Relaxed structures: TlI

In a sheet of TlI, every Tl atom was replaced by K or In. Each began in the structure of TlI, and the atoms and the in-plane lattice relaxed within its symmetry.

A sheet of TlI, relaxed in PW91 (ABINIT):
4
Lattice="4.9924 0 0 0 4.9924 0 0 0 16.692" pbc="T T F"
I 1.248 0 6.696
Tl 3.744 2.496 6.67
Tl 1.248 0 10.022
I 3.744 2.496 9.996

A sheet of KI, relaxed in r2SCAN (VASP):
4
Lattice="4.9467 0 0 0 4.9467 0 0 0 16.2315" pbc="T T F"
I 1.237 0 6.282
K 3.71 2.473 6.424
K 1.237 0 9.807
I 3.71 2.473 9.949

A sheet of KI, relaxed in PBE (GPAW):
4
Lattice="4.9817 0 0 0 4.9817 0 0 0 16.2315" pbc="T T F"
I 1.245 0 6.244
K 3.736 2.491 6.429
K 1.245 0 9.803
I 3.736 2.491 9.988

A sheet of KI, relaxed in PW91 (ABINIT):
4
Lattice="4.9834 0 0 0 4.9834 0 0 0 16.2315" pbc="T T F"
I 1.246 0 6.244
K 3.738 2.492 6.429
K 1.246 0 9.802
I 3.738 2.492 9.987

A sheet of KI, relaxed in SCAN (VASP):
4
Lattice="4.9275 0 0 0 4.9275 0 0 0 16.2315" pbc="T T F"
I 1.232 0 6.304
K 3.696 2.464 6.429
K 1.232 0 9.803
I 3.696 2.464 9.927

A sheet of KI, relaxed in LDA (CP2K):
4
Lattice="4.7822 0 0 0 4.7822 0 0 0 16.2315" pbc="T T F"
I 1.196 0 6.373
K 3.587 2.391 6.458
K 1.196 0 9.774
I 3.587 2.391 9.858

A sheet of InI, relaxed in r2SCAN (VASP):
4
Lattice="4.8954 0 0 0 4.8954 0 0 0 16.3232" pbc="T T F"
In 3.672 2.448 6.37
I 1.224 0 6.774
I 3.672 2.448 9.549
In 1.224 0 9.953

A sheet of InI, relaxed in PW91 (ABINIT):
4
Lattice="4.9354 0 0 0 4.9354 0 0 0 16.3232" pbc="T T F"
In 3.702 2.468 6.454
I 1.234 0 6.634
I 3.702 2.468 9.689
In 1.234 0 9.869

A sheet of InI, relaxed in SCAN (VASP):
4
Lattice="4.8621 0 0 0 4.8621 0 0 0 16.3232" pbc="T T F"
In 3.647 2.431 6.355
I 1.216 0 6.79
I 3.647 2.431 9.534
In 1.216 0 9.968

A sheet of InI, relaxed in LDA (CP2K):
4
Lattice="4.7148 0 0 0 4.7148 0 0 0 16.3232" pbc="T T F"
In 3.536 2.357 6.435
I 1.179 0 6.745
I 3.536 2.357 9.578
In 1.179 0 9.888

A sheet of KI, held on the lattice of TlI, relaxed in r2SCAN (VASP):
4
Lattice="4.9629 0 0 0 4.9629 0 0 0 16.692" pbc="T T F"
I 1.241 0 6.515
K 3.722 2.481 6.657
K 1.241 0 10.035
I 3.722 2.481 10.177

A sheet of KI, held on the lattice of TlI, relaxed in PBE (GPAW):
4
Lattice="5.0049 0 0 0 5.0049 0 0 0 16.692" pbc="T T F"
I 1.251 0 6.477
K 3.754 2.502 6.661
K 1.251 0 10.031
I 3.754 2.502 10.215

A sheet of KI, held on the lattice of TlI, relaxed in PW91 (ABINIT):
4
Lattice="4.994 0 0 0 4.994 0 0 0 16.692" pbc="T T F"
I 1.248 0 6.477
K 3.745 2.497 6.661
K 1.248 0 10.031
I 3.745 2.497 10.215

A sheet of KI, held on the lattice of TlI, relaxed in SCAN (VASP):
4
Lattice="4.9372 0 0 0 4.9372 0 0 0 16.692" pbc="T T F"
I 1.234 0 6.526
K 3.703 2.469 6.66
K 1.234 0 10.032
I 3.703 2.469 10.166

A sheet of KI, held on the lattice of TlI, relaxed in LDA (CP2K):
4
Lattice="4.7784 0 0 0 4.7784 0 0 0 16.692" pbc="T T F"
I 1.195 0 6.603
K 3.584 2.389 6.688
K 1.195 0 10.004
I 3.584 2.389 10.089
